Relaxed structures: MgZnO2

The Mg and Zn atoms of MgZnO2 were arranged in different patterns on the sites that they share. All patterns used one cell of 16 atoms with 8 of these sites, and the atoms and the lattice relaxed.

MgZnO2 (C2/c), relaxed in PBEsol:
{"group": "C2/c", "cell": {"a": 10.391, "b": 5.989, "c": 5.198, "beta": 109.47}, "sites": [["Mg", "8f", 0.126, 0.3739, 0.5047], ["O", "4e", 0, 0.1288, 0.25], ["O", "4e", 0, 0.3808, 0.75], ["O", "8f", 0.249, 0.3754, 0.2539], ["Zn", "8f", 0.1242, 0.1252, 0.9947]]}
